Relaxed structures: CdInGaSe4

Biaxial strain was applied to CdInGaSe4 in the (110) plane. Positive strain is tensile. Indices refer to the conventional cell of the ordered crystal (I-4). The atoms and the rest of the lattice relaxed, so that the only stress is the imposed one.

CdInGaSe4 (I-4), relaxed in r2SCAN (VASP):
{"group": "I-4", "cell": {"a": 5.803, "c": 11.412}, "sites": [["Cd", "2a", 0, 0, 0], ["Ga", "2b", 0, 0, 0.5], ["In", "2d", 0, 0.5, 0.75], ["Se", "8g", 0.2105, 0.7474, 0.369]]}

CdInGaSe4 (I-4), relaxed in PBEsol (SIESTA):
{"group": "I-4", "cell": {"a": 5.753, "c": 11.433}, "sites": [["Cd", "2a", 0, 0, 0], ["Ga", "2b", 0, 0, 0.5], ["In", "2d", 0, 0.5, 0.75], ["Se", "8g", 0.204, 0.2629, 0.3659]]}

CdInGaSe4 (I-4), -1.5% biaxial strain in the (110) plane, relaxed in r2SCAN (VASP):
{"group": "C2", "cell": {"a": 8.083, "b": 11.24, "c": 5.775, "beta": 134.19}, "sites": [["Cd", "2a", 0, 0.9974, 0], ["Ga", "2a", 0, 0.4999, 0], ["In", "2b", 0, 0.2486, 0.5], ["Se", "4c", 0.2105, 0.6333, 0.9557], ["Se", "4c", 0.2452, 0.8687, 0.5389]]}

CdInGaSe4 (I-4), -1.5% biaxial strain in the (110) plane, relaxed in PBE (VASP):
{"group": "C2", "cell": {"a": 8.165, "b": 11.395, "c": 5.833, "beta": 134.25}, "sites": [["Cd", "2a", 0, 0.9978, 0], ["Ga", "2a", 0, 0.4998, 0], ["In", "2b", 0, 0.2488, 0.5], ["Se", "4c", 0.2103, 0.6335, 0.9543], ["Se", "4c", 0.2434, 0.8683, 0.5372]]}

CdInGaSe4 (I-4), -1.5% biaxial strain in the (110) plane, relaxed in PBEsol (SIESTA):
{"group": "C2", "cell": {"a": 8.014, "b": 11.262, "c": 5.728, "beta": 134.21}, "sites": [["Cd", "2a", 0, 0.9976, 0], ["Ga", "2a", 0, 0.4998, 0], ["In", "2b", 0, 0.2484, 0.5], ["Se", "4c", 0.2041, 0.6363, 0.9393], ["Se", "4c", 0.2349, 0.8658, 0.5347]]}

CdInGaSe4 (I-4), -3% biaxial strain in the (110) plane, relaxed in r2SCAN (VASP):
{"group": "C2", "cell": {"a": 7.96, "b": 11.069, "c": 5.754, "beta": 133.35}, "sites": [["Cd", "2a", 0, 0.9945, 0], ["Ga", "2a", 0, 0.4997, 0], ["In", "2b", 0, 0.2468, 0.5], ["Se", "4c", 0.211, 0.6357, 0.9542], ["Se", "4c", 0.2432, 0.8688, 0.5406]]}

CdInGaSe4 (I-4), -3% biaxial strain in the (110) plane, relaxed in PBE (VASP):
{"group": "C2", "cell": {"a": 8.04, "b": 11.221, "c": 5.81, "beta": 133.47}, "sites": [["Cd", "2a", 0, 0.9954, 0], ["Ga", "2a", 0, 0.4994, 0], ["In", "2b", 0, 0.2474, 0.5], ["Se", "4c", 0.2104, 0.6358, 0.9526], ["Se", "4c", 0.2408, 0.8681, 0.5386]]}

CdInGaSe4 (I-4), -3% biaxial strain in the (110) plane, relaxed in PBEsol (SIESTA):
{"group": "C2", "cell": {"a": 7.892, "b": 11.09, "c": 5.709, "beta": 133.37}, "sites": [["Cd", "2a", 0, 0.9949, 0], ["Ga", "2a", 0, 0.4996, 0], ["In", "2b", 0, 0.2464, 0.5], ["Se", "4c", 0.2046, 0.6386, 0.9381], ["Se", "4c", 0.2332, 0.8659, 0.5364]]}

CdInGaSe4 (I-4), -4.5% biaxial strain in the (110) plane, relaxed in r2SCAN (VASP):
{"group": "C2", "cell": {"a": 7.837, "b": 10.898, "c": 5.741, "beta": 132.48}, "sites": [["Cd", "2a", 0, 0.9914, 0], ["Ga", "2a", 0, 0.4994, 0], ["In", "2b", 0, 0.2447, 0.5], ["Se", "4c", 0.2119, 0.6381, 0.9537], ["Se", "4c", 0.2416, 0.8691, 0.5421]]}

CdInGaSe4 (I-4), -4.5% biaxial strain in the (110) plane, relaxed in PBE (VASP):
{"group": "C2", "cell": {"a": 7.916, "b": 11.048, "c": 5.795, "beta": 132.65}, "sites": [["Cd", "2a", 0, 0.9926, 0], ["Ga", "2a", 0, 0.4991, 0], ["In", "2b", 0, 0.2456, 0.5], ["Se", "4c", 0.2111, 0.6383, 0.9519], ["Se", "4c", 0.2386, 0.8681, 0.54]]}

CdInGaSe4 (I-4), -4.5% biaxial strain in the (110) plane, relaxed in PBEsol (SIESTA):
{"group": "C2", "cell": {"a": 7.77, "b": 10.919, "c": 5.697, "beta": 132.46}, "sites": [["Cd", "2a", 0, 0.9917, 0], ["Ga", "2a", 0, 0.4994, 0], ["In", "2b", 0, 0.244, 0.5], ["Se", "4c", 0.2058, 0.6411, 0.938], ["Se", "4c", 0.2321, 0.8663, 0.5381]]}

CdInGaSe4 (I-4), -4.5% biaxial strain in the (110) plane, other dimensions held, relaxed in r2SCAN (VASP):
{"group": "C2", "cell": {"a": 7.837, "b": 10.898, "c": 5.674, "beta": 133.68}, "sites": [["Cd", "2a", 0, 0.0052, 0], ["Ga", "2a", 0, 0.5003, 0], ["In", "2b", 0, 0.2534, 0.5], ["Se", "4c", 0.1983, 0.6334, 0.4609], ["Se", "4c", 0.2374, 0.8621, 0.9421]]}

CdInGaSe4 (I-4), -4.5% biaxial strain in the (110) plane, other dimensions held, relaxed in PBE (VASP):
{"group": "C2", "cell": {"a": 7.916, "b": 11.048, "c": 5.731, "beta": 133.68}, "sites": [["Cd", "2a", 0, 0.9954, 0], ["Ga", "2a", 0, 0.4994, 0], ["In", "2b", 0, 0.2471, 0.5], ["Se", "4c", 0.2044, 0.6381, 0.9408], ["Se", "4c", 0.235, 0.8659, 0.5375]]}

CdInGaSe4 (I-4), -4.5% biaxial strain in the (110) plane, other dimensions held, relaxed in PBEsol (SIESTA):
{"group": "C2", "cell": {"a": 7.77, "b": 10.919, "c": 5.625, "beta": 133.68}, "sites": [["Cd", "2a", 0, 0.0047, 0], ["Ga", "2a", 0, 0.5004, 0], ["In", "2b", 0, 0.2539, 0.5], ["Se", "4c", 0.1929, 0.6361, 0.4647], ["Se", "4c", 0.2279, 0.8594, 0.9263]]}
